Relaxed structures: MgCu3Zn2

Films of MgCu3Zn2 with (10-10) faces were cut to different thicknesses. Each has the bulk's composition, and bare surfaces. The in-plane lattice was held at the bulk's, and all atoms relaxed.

MgCu3Zn2 (P63/mmc), relaxed in PBEsol:
{"group": "P6_3/mmc", "cell": {"a": 4.143, "c": 10.852}, "sites": [["Cu", "2a", 0, 0, 0], ["Cu", "4f", "1/3", "2/3", 0.133], ["Mg", "2b", 0, 0, 0.25], ["Zn", "4f", "1/3", "2/3", 0.594]]}

MgCu3Zn2 (P63/mmc), relaxed in r2SCAN+D4:
{"group": "P6_3/mmc", "cell": {"a": 4.142, "c": 10.834}, "sites": [["Cu", "2a", 0, 0, 0], ["Cu", "4f", "1/3", "2/3", 0.1329], ["Mg", "2b", 0, 0, 0.25], ["Zn", "4f", "1/3", "2/3", 0.5944]]}

The (10-10) surface of MgCu3Zn2 (P63/mmc), 3.6 Å film, relaxed in r2SCAN:
12
Lattice="4.1557 0 0 0 10.9099 0 0 0 15.3934" pbc="T T F"
Cu 0 1.503 6.544
Cu 0 3.952 6.544
Zn 0 6.412 6.541
Zn 0 9.953 6.541
Cu 2.078 0 7.697
Mg 2.078 2.727 7.729
Cu 2.078 5.455 7.697
Mg 2.078 8.182 7.664
Cu 0 6.958 8.849
Cu 0 9.406 8.849
Zn 0 0.957 8.852
Zn 0 4.498 8.852

The (10-10) surface of MgCu3Zn2 (P63/mmc), 3.6 Å film, relaxed in PBEsol:
12
Lattice="4.1427 0 0 0 10.852 0 0 0 15.3934" pbc="T T F"
Zn 0 6.391 6.524
Zn 0 9.887 6.524
Cu 0 1.487 6.557
Cu 0 3.939 6.557
Cu 2.071 0 7.697
Mg 2.071 2.713 7.718
Cu 2.071 5.426 7.697
Mg 2.071 8.139 7.675
Cu 0 6.913 8.837
Cu 0 9.365 8.837
Zn 0 0.965 8.869
Zn 0 4.461 8.869

The (10-10) surface of MgCu3Zn2 (P63/mmc), 7.2 Å film, relaxed in r2SCAN:
24
Lattice="4.1557 0 0 0 10.9099 0 0 0 18.9836" pbc="T T F"
Cu 0 1.484 6.593
Cu 0 3.971 6.593
Zn 0 6.387 6.617
Zn 0 9.978 6.617
Mg 2.078 2.727 7.593
Mg 2.078 8.182 7.614
Cu 2.078 0.035 7.68
Cu 2.078 5.42 7.68
Zn 0 0.977 8.946
Zn 0 4.478 8.946
Cu 0 6.973 8.951
Cu 0 9.392 8.951
Cu 2.078 1.518 10.033
Cu 2.078 3.937 10.033
Zn 2.078 6.432 10.038
Zn 2.078 9.933 10.038
Cu 0 5.49 11.303
Cu 0 10.875 11.303
Mg 0 2.727 11.37
Mg 0 8.182 11.391
Zn 2.078 0.932 12.367
Zn 2.078 4.523 12.367
Cu 2.078 6.939 12.391
Cu 2.078 9.426 12.391

The (10-10) surface of MgCu3Zn2 (P63/mmc), 7.2 Å film, relaxed in PBEsol:
24
Lattice="4.1427 0 0 0 10.852 0 0 0 18.9836" pbc="T T F"
Cu 0 1.473 6.6
Cu 0 3.953 6.6
Zn 0 6.362 6.594
Zn 0 9.916 6.594
Mg 2.071 2.713 7.609
Mg 2.071 8.139 7.608
Cu 2.071 0.035 7.692
Cu 2.071 5.391 7.692
Cu 0 6.927 8.933
Cu 0 9.351 8.933
Zn 0 0.991 8.951
Zn 0 4.435 8.951
Zn 2.071 6.417 10.033
Zn 2.071 9.861 10.033
Cu 2.071 1.501 10.05
Cu 2.071 3.925 10.05
Cu 0 5.461 11.292
Cu 0 10.817 11.292
Mg 0 2.713 11.376
Mg 0 8.139 11.374
Zn 2.071 0.936 12.389
Zn 2.071 4.49 12.389
Cu 2.071 6.899 12.383
Cu 2.071 9.379 12.383

The (10-10) surface of MgCu3Zn2 (P63/mmc), 7.2 Å film, relaxed in r2SCAN+D4:
24
Lattice="4.1416 0 0 0 10.8343 0 0 0 18.9836" pbc="T T F"
Cu 0 1.464 6.592
Cu 0 3.953 6.592
Zn 0 6.367 6.602
Zn 0 9.884 6.602
Mg 2.071 2.709 7.597
Mg 2.071 8.126 7.604
Cu 2.071 0.029 7.684
Cu 2.071 5.388 7.684
Zn 0 0.987 8.945
Zn 0 4.43 8.945
Cu 0 6.918 8.944
Cu 0 9.333 8.944
Cu 2.071 1.501 10.039
Cu 2.071 3.916 10.039
Zn 2.071 6.404 10.039
Zn 2.071 9.848 10.039
Cu 0 5.446 11.299
Cu 0 10.805 11.299
Mg 0 2.709 11.38
Mg 0 8.126 11.387
Zn 2.071 0.95 12.382
Zn 2.071 4.467 12.382
Cu 2.071 6.882 12.391
Cu 2.071 9.37 12.391

The (10-10) surface of MgCu3Zn2 (P63/mmc), 10.8 Å film, relaxed in r2SCAN:
36
Lattice="4.1557 0 0 0 10.9099 0 0 0 22.5737" pbc="T T F"
Cu 0 1.494 6.585
Cu 0 3.961 6.585
Zn 0 6.391 6.583
Zn 0 9.974 6.583
Mg 2.078 8.182 7.554
Cu 2.078 0.011 7.685
Mg 2.078 2.727 7.654
Cu 2.078 5.444 7.685
Zn 0 0.972 8.923
Zn 0 4.483 8.923
Cu 0 6.969 8.912
Cu 0 9.395 8.912
Cu 2.078 1.454 10.097
Cu 2.078 4.001 10.097
Zn 2.078 6.492 10.071
Zn 2.078 9.873 10.071
Cu 0 0 11.287
Mg 0 2.727 11.252
Cu 0 5.455 11.287
Mg 0 8.182 11.322
Zn 2.078 1.037 12.502
Zn 2.078 4.418 12.502
Cu 2.078 6.909 12.476
Cu 2.078 9.456 12.476
Cu 0 1.514 13.662
Cu 0 3.94 13.662
Zn 0 6.427 13.651
Zn 0 9.938 13.651
Cu 2.078 5.466 14.889
Mg 2.078 8.182 14.92
Cu 2.078 10.899 14.889
Mg 2.078 2.727 15.02
Zn 0 0.936 15.991
Zn 0 4.519 15.991
Cu 0 6.949 15.989
Cu 0 9.415 15.989

The (10-10) surface of MgCu3Zn2 (P63/mmc), 10.8 Å film, relaxed in PBEsol:
36
Lattice="4.1427 0 0 0 10.852 0 0 0 22.5737" pbc="T T F"
Cu 0 1.482 6.592
Cu 0 3.944 6.592
Zn 0 6.367 6.57
Zn 0 9.911 6.57
Mg 2.071 8.139 7.56
Cu 2.071 0.013 7.699
Mg 2.071 2.713 7.657
Cu 2.071 5.413 7.699
Zn 0 0.985 8.931
Zn 0 4.441 8.931
Cu 0 6.923 8.905
Cu 0 9.355 8.905
Cu 2.071 1.446 10.104
Cu 2.071 3.98 10.104
Zn 2.071 6.467 10.072
Zn 2.071 9.811 10.072
Cu 0 0 11.287
Mg 0 2.713 11.266
Cu 0 5.426 11.287
Mg 0 8.139 11.308
Zn 2.071 1.041 12.502
Zn 2.071 4.385 12.502
Cu 2.071 6.872 12.469
Cu 2.071 9.406 12.469
Zn 0 6.411 13.643
Zn 0 9.867 13.643
Cu 0 1.497 13.669
Cu 0 3.929 13.669
Cu 2.071 5.439 14.874
Mg 2.071 8.139 14.916
Cu 2.071 10.839 14.874
Mg 2.071 2.713 15.014
Zn 0 0.941 16.004
Zn 0 4.485 16.004
Cu 0 6.908 15.982
Cu 0 9.37 15.982

The (10-10) surface of MgCu3Zn2 (P63/mmc), 10.8 Å film, relaxed in r2SCAN+D4:
36
Lattice="4.1416 0 0 0 10.8343 0 0 0 22.5737" pbc="T T F"
Cu 0 1.474 6.588
Cu 0 3.944 6.588
Zn 0 6.373 6.575
Zn 0 9.878 6.575
Mg 2.071 8.126 7.553
Cu 2.071 0.009 7.695
Mg 2.071 2.709 7.655
Cu 2.071 5.409 7.695
Zn 0 0.984 8.928
Zn 0 4.433 8.928
Cu 0 6.913 8.913
Cu 0 9.339 8.913
Cu 2.071 1.441 10.102
Cu 2.071 3.976 10.102
Zn 2.071 6.463 10.075
Zn 2.071 9.789 10.075
Cu 0 0 11.287
Mg 0 2.709 11.258
Cu 0 5.417 11.287
Mg 0 8.126 11.316
Zn 2.071 1.045 12.499
Zn 2.071 4.372 12.499
Cu 2.071 6.858 12.472
Cu 2.071 9.393 12.472
Zn 0 6.401 13.646
Zn 0 9.85 13.646
Cu 0 1.496 13.66
Cu 0 3.922 13.66
Cu 2.071 5.426 14.879
Mg 2.071 8.126 14.918
Cu 2.071 10.826 14.879
Mg 2.071 2.709 15.021
Zn 0 0.956 15.999
Zn 0 4.461 15.999
Cu 0 6.891 15.985
Cu 0 9.361 15.985
